Relaxed structures: Ga2SeS

Sheets with different numbers of (0001) layers were taken from layered Ga2SeS, stacked as in the bulk. Indices refer to the conventional cell of the ordered crystal (R3m). Each sheet stands free in vacuum, and its atoms and in-plane lattice relaxed.

A sheet of Ga2SeS (R3m), 1 layer, relaxed in PBE+D3(BJ) (VASP):
4
Lattice="3.679 0 0 -1.8395 3.1861 0 0 0 17.7104" pbc="T T F"
S 1.84 1.062 6.494
Ga 0 0 7.547
Ga 0 0 9.994
Se 1.84 1.062 11.22

A sheet of Ga2SeS (R3m), 2 layers, relaxed in PBE+D3(BJ) (VASP):
8
Lattice="3.6802 0 0 -1.8401 3.1871 0 0 0 25.5202" pbc="T T F"
S 1.84 1.062 6.485
Ga 0 0 7.537
Ga 0 0 9.984
Se 1.84 1.062 11.204
S 0 2.125 14.32
Ga 1.84 1.062 15.367
Ga 1.84 1.062 17.814
Se 0 2.125 19.039

A sheet of Ga2SeS (R3m), 3 layers, relaxed in PBE+D3(BJ) (VASP):
12
Lattice="3.6803 0 0 -1.8402 3.1873 0 0 0 33.3299" pbc="T T F"
S 1.84 1.062 6.484
Ga 0 0 7.536
Ga 0 0 9.983
Se 1.84 1.062 11.203
S 0 2.125 14.311
Ga 1.84 1.062 15.357
Ga 1.84 1.062 17.802
Se 0 2.125 19.021
S 0 0 22.132
Ga 0 2.125 23.179
Ga 0 2.125 25.626
Se 0 0 26.851
